Relaxed structures: Ag5Pd5Sn2

The Ag and Pd atoms of Ag5Pd5Sn2 were arranged in different patterns on the sites that they share. All patterns used one cell of 12 atoms with 10 of these sites, and the atoms and the lattice relaxed.

Ag5Pd5Sn2 (Pmmm), Pmmm order with 67% unlike pairs, relaxed in r2SCAN (VASP):
{"group": "Pmmm", "cell": {"a": 4.076, "b": 4.153, "c": 11.917}, "sites": [["Ag", "1a", 0, 0, 0], ["Ag", "2q", 0, 0, 0.3291], ["Ag", "2r", 0, 0.5, 0.1731], ["Pd", "1d", 0.5, 0, 0.5], ["Pd", "2s", 0.5, 0, 0.162], ["Pd", "2t", 0.5, 0.5, 0.3379], ["Sn", "1f", 0.5, 0.5, 0], ["Sn", "1g", 0, 0.5, 0.5]]}

Ag5Pd5Sn2 (Pmmm), Pmmm order with 67% unlike pairs, relaxed in PBEsol (VASP):
{"group": "Pmmm", "cell": {"a": 4.032, "b": 4.097, "c": 11.824}, "sites": [["Ag", "1a", 0, 0, 0], ["Ag", "2q", 0, 0, 0.3294], ["Ag", "2r", 0, 0.5, 0.1725], ["Pd", "1d", 0.5, 0, 0.5], ["Pd", "2s", 0.5, 0, 0.163], ["Pd", "2t", 0.5, 0.5, 0.3368], ["Sn", "1f", 0.5, 0.5, 0], ["Sn", "1g", 0, 0.5, 0.5]]}

Ag5Pd5Sn2 (Pmm2), Pmm2 order with 58% unlike pairs, relaxed in PBEsol (VASP):
{"group": "Pmm2", "cell": {"a": 4.074, "b": 4.09, "c": 11.745}, "sites": [["Ag", "1a", 0, 0, 0.0035], ["Ag", "1a", 0, 0, 0.3237], ["Ag", "1a", 0, 0, 0.6705], ["Ag", "1b", 0, 0.5, 0.8342], ["Ag", "1d", 0.5, 0.5, 0.6689], ["Pd", "1b", 0, 0.5, 0.165], ["Pd", "1c", 0.5, 0, 0.1656], ["Pd", "1c", 0.5, 0, 0.4981], ["Pd", "1c", 0.5, 0, 0.8417], ["Pd", "1d", 0.5, 0.5, 0.3303], ["Sn", "1b", 0, 0.5, 0.4882], ["Sn", "1d", 0.5, 0.5, 0.0104]]}

Ag5Pd5Sn2 (Pmmm), Pmmm order with 33% unlike pairs, relaxed in r2SCAN (VASP):
{"group": "Pmmm", "cell": {"a": 4.175, "b": 4.177, "c": 11.663}, "sites": [["Ag", "1a", 0, 0, 0], ["Ag", "2r", 0, 0.5, 0.1799], ["Ag", "2s", 0.5, 0, 0.1802], ["Pd", "1g", 0, 0.5, 0.5], ["Pd", "2q", 0, 0, 0.3444], ["Pd", "2t", 0.5, 0.5, 0.3441], ["Sn", "1d", 0.5, 0, 0.5], ["Sn", "1f", 0.5, 0.5, 0]]}

Ag5Pd5Sn2 (Pmmm), Pmmm order with 33% unlike pairs, relaxed in PBEsol (VASP):
{"group": "Pmmm", "cell": {"a": 4.124, "b": 4.126, "c": 11.565}, "sites": [["Ag", "1a", 0, 0, 0], ["Ag", "2r", 0, 0.5, 0.1786], ["Ag", "2s", 0.5, 0, 0.1792], ["Pd", "1g", 0, 0.5, 0.5], ["Pd", "2q", 0, 0, 0.3428], ["Pd", "2t", 0.5, 0.5, 0.3428], ["Sn", "1d", 0.5, 0, 0.5], ["Sn", "1f", 0.5, 0.5, 0]]}

Ag5Pd5Sn2 (Pmm2), Pmm2 order with 17% unlike pairs, relaxed in r2SCAN (VASP):
{"group": "Pmm2", "cell": {"a": 4.124, "b": 4.143, "c": 11.914}, "sites": [["Ag", "1a", 0, 0, 0.005], ["Ag", "1a", 0, 0, 0.6641], ["Ag", "1b", 0, 0.5, 0.8349], ["Ag", "1c", 0.5, 0, 0.8318], ["Ag", "1d", 0.5, 0.5, 0.6614], ["Pd", "1a", 0, 0, 0.3301], ["Pd", "1b", 0, 0.5, 0.1711], ["Pd", "1c", 0.5, 0, 0.1725], ["Pd", "1c", 0.5, 0, 0.4952], ["Pd", "1d", 0.5, 0.5, 0.3306], ["Sn", "1b", 0, 0.5, 0.4775], ["Sn", "1d", 0.5, 0.5, 0.0259]]}

Ag5Pd5Sn2 (Pmm2), Pmm2 order with 17% unlike pairs, relaxed in PBEsol (VASP):
{"group": "Pmm2", "cell": {"a": 4.067, "b": 4.091, "c": 11.827}, "sites": [["Ag", "1a", 0, 0, 0.0049], ["Ag", "1a", 0, 0, 0.6646], ["Ag", "1b", 0, 0.5, 0.8352], ["Ag", "1c", 0.5, 0, 0.8318], ["Ag", "1d", 0.5, 0.5, 0.6618], ["Pd", "1a", 0, 0, 0.3297], ["Pd", "1b", 0, 0.5, 0.1711], ["Pd", "1c", 0.5, 0, 0.1724], ["Pd", "1c", 0.5, 0, 0.4951], ["Pd", "1d", 0.5, 0.5, 0.3304], ["Sn", "1b", 0, 0.5, 0.4801], ["Sn", "1d", 0.5, 0.5, 0.0229]]}
